Relaxed structures: Cu2ZnSnS4

In Cu2ZnSnS4, one Sn atom in 4 was replaced by Y, Er or Lu. All runs used one cell of 32 atoms, in which the atoms and the lattice relaxed.

Cu2ZnSnS4 (I-4), relaxed in AM05 (SIESTA):
{"group": "I-4", "cell": {"a": 5.396, "c": 10.79}, "sites": [["Cu", "2a", 0, 0, 0], ["Cu", "2c", 0, 0.5, 0.25], ["S", "8g", 0.2311, 0.7395, 0.1195], ["Sn", "2d", 0, 0.5, 0.75], ["Zn", "2b", 0, 0, 0.5]]}

Y substituting for Sn in Cu2ZnSnS4 (I-4), 1 in 4, relaxed in r2SCAN (our DFT code):
{"group": "I-4", "cell": {"a": 7.65, "c": 21.93}, "sites": [["Cu", "4e", 0, 0, 0.2493], ["Cu", "4f", 0, 0.5, 0.0045], ["Cu", "8g", 0.248, 0.7484, 0.8756], ["S", "8g", 0.0015, 0.227, 0.1804], ["S", "8g", 0.0017, 0.7426, 0.434], ["S", "8g", 0.0034, 0.2387, 0.6855], ["S", "8g", 0.0063, 0.7327, 0.9388], ["Sn", "2a", 0, 0, 0], ["Sn", "2b", 0, 0, 0.5], ["Sn", "2d", 0, 0.5, 0.75], ["Y", "2c", 0, 0.5, 0.25], ["Zn", "8g", 0.2412, 0.2497, 0.8758]]}

Y substituting for Sn in Cu2ZnSnS4 (I-4), 1 in 4, relaxed in PBEsol (our DFT code):
{"group": "I-4", "cell": {"a": 7.587, "c": 21.773}, "sites": [["Cu", "4e", 0, 0, 0.2498], ["Cu", "4f", 0, 0.5, 0.0043], ["Cu", "8g", 0.2481, 0.7482, 0.8754], ["S", "8g", 0.0026, 0.2253, 0.1806], ["S", "8g", 0.0029, 0.7394, 0.4335], ["S", "8g", 0.0046, 0.2356, 0.685], ["S", "8g", 0.0077, 0.73, 0.9382], ["Sn", "2a", 0, 0, 0], ["Sn", "2b", 0, 0, 0.5], ["Sn", "2d", 0, 0.5, 0.75], ["Y", "2c", 0, 0.5, 0.25], ["Zn", "8g", 0.2415, 0.2498, 0.8757]]}

Y substituting for Sn in Cu2ZnSnS4 (I-4), 1 in 4, relaxed in AM05 (SIESTA):
{"group": "I-4", "cell": {"a": 7.61, "c": 21.869}, "sites": [["Cu", "4e", 0, 0, 0.2496], ["Cu", "4f", 0, 0.5, 0.0038], ["Cu", "8g", 0.2481, 0.7482, 0.8754], ["S", "8g", 0.0027, 0.7383, 0.4334], ["S", "8g", 0.003, 0.2264, 0.181], ["S", "8g", 0.0039, 0.2348, 0.6847], ["S", "8g", 0.0073, 0.7296, 0.9377], ["Sn", "2a", 0, 0, 0], ["Sn", "2b", 0, 0, 0.5], ["Sn", "2d", 0, 0.5, 0.75], ["Y", "2c", 0, 0.5, 0.25], ["Zn", "8g", 0.2419, 0.2488, 0.8756]]}

Lu substituting for Sn in Cu2ZnSnS4 (I-4), 1 in 4, relaxed in r2SCAN (our DFT code):
{"group": "I-4", "cell": {"a": 7.641, "c": 21.868}, "sites": [["Cu", "4e", 0, 0, 0.2499], ["Cu", "4f", 0, 0.5, 0.0034], ["Cu", "8g", 0.2487, 0.7497, 0.8751], ["Lu", "2c", 0, 0.5, 0.25], ["S", "8g", 0.0017, 0.2313, 0.1824], ["S", "8g", 0.002, 0.7416, 0.4342], ["S", "8g", 0.0035, 0.2388, 0.6853], ["S", "8g", 0.0059, 0.7341, 0.9379], ["Sn", "2a", 0, 0, 0], ["Sn", "2b", 0, 0, 0.5], ["Sn", "2d", 0, 0.5, 0.75], ["Zn", "8g", 0.2429, 0.2482, 0.8751]]}

Lu substituting for Sn in Cu2ZnSnS4 (I-4), 1 in 4, relaxed in PBEsol (our DFT code):
{"group": "I-4", "cell": {"a": 7.579, "c": 21.718}, "sites": [["Cu", "4e", 0, 0, 0.2502], ["Cu", "4f", 0, 0.5, 0.0033], ["Cu", "8g", 0.2488, 0.7495, 0.8751], ["Lu", "2c", 0, 0.5, 0.25], ["S", "8g", 0.0028, 0.2295, 0.1824], ["S", "8g", 0.0032, 0.7385, 0.4338], ["S", "8g", 0.0047, 0.2357, 0.6848], ["S", "8g", 0.0072, 0.7314, 0.9373], ["Sn", "2a", 0, 0, 0], ["Sn", "2b", 0, 0, 0.5], ["Sn", "2d", 0, 0.5, 0.75], ["Zn", "8g", 0.2431, 0.2485, 0.8751]]}

Lu substituting for Sn in Cu2ZnSnS4 (I-4), 1 in 4, relaxed in AM05 (SIESTA):
{"group": "I-4", "cell": {"a": 7.604, "c": 21.811}, "sites": [["Cu", "4e", 0, 0, 0.2501], ["Cu", "4f", 0, 0.5, 0.0027], ["Cu", "8g", 0.2492, 0.75, 0.8749], ["Lu", "2c", 0, 0.5, 0.25], ["S", "8g", 0.0029, 0.2301, 0.1828], ["S", "8g", 0.0029, 0.7373, 0.4337], ["S", "8g", 0.0042, 0.2351, 0.6845], ["S", "8g", 0.0069, 0.7311, 0.9368], ["Sn", "2a", 0, 0, 0], ["Sn", "2b", 0, 0, 0.5], ["Sn", "2d", 0, 0.5, 0.75], ["Zn", "8g", 0.2436, 0.2477, 0.875]]}
